Relaxed structures: NbMoSe4

In NbMoSe4, one Se atom in 16 (next to 3 Nb) was replaced by S or Cl. All runs used one cell of 24 atoms, in which the atoms and the lattice relaxed.

NbMoSe4 (P-6m2), relaxed in rev-vdW-DF2 (VASP):
{"group": "P-6m2", "cell": {"a": 3.385, "c": 12.664}, "sites": [["Mo", "1a", 0, 0, 0], ["Nb", "1b", 0, 0, 0.5], ["Se", "2h", "1/3", "2/3", 0.3653], ["Se", "2i", "2/3", "1/3", 0.1299]]}

S substituting for Se (next to 3 Nb) in NbMoSe4 (P-6m2), 1 in 16, relaxed in rev-vdW-DF2 (VASP):
{"group": "P3m1", "cell": {"a": 6.757, "c": 12.617}, "sites": [["Mo", "1b", "1/3", "2/3", 0.0021], ["Mo", "3d", 0.3334, 0.1667, 0.0009], ["Nb", "1b", "1/3", "2/3", 0.4976], ["Nb", "3d", 0.3236, 0.1618, 0.4973], ["S", "1a", 0, 0, 0.3738], ["Se", "1a", 0, 0, 0.6377], ["Se", "1c", "2/3", "1/3", 0.1311], ["Se", "1c", "2/3", "1/3", 0.8703], ["Se", "3d", 0.1661, 0.3321, 0.1319], ["Se", "3d", 0.1671, 0.3343, 0.8709], ["Se", "3d", 0.5004, 0.0009, 0.6315], ["Se", "3d", 0.5006, 0.0012, 0.3633]]}

Cl substituting for Se (next to 3 Nb) in NbMoSe4 (P-6m2), 1 in 16, relaxed in rev-vdW-DF2 (VASP):
{"group": "P3m1", "cell": {"a": 6.741, "c": 12.778}, "sites": [["Cl", "1a", 0, 0, 0.3788], ["Mo", "1b", "1/3", "2/3", 0.9991], ["Mo", "3d", 0.3334, 0.1667, 0.9984], ["Nb", "1b", "1/3", "2/3", 0.501], ["Nb", "3d", 0.3488, 0.1744, 0.5013], ["Se", "1a", 0, 0, 0.6291], ["Se", "1c", "2/3", "1/3", 0.1276], ["Se", "1c", "2/3", "1/3", 0.8694], ["Se", "3d", 0.0001, 0.5001, 0.6359], ["Se", "3d", 0.0014, 0.5007, 0.3652], ["Se", "3d", 0.1662, 0.3324, 0.128], ["Se", "3d", 0.1668, 0.3336, 0.8696]]}
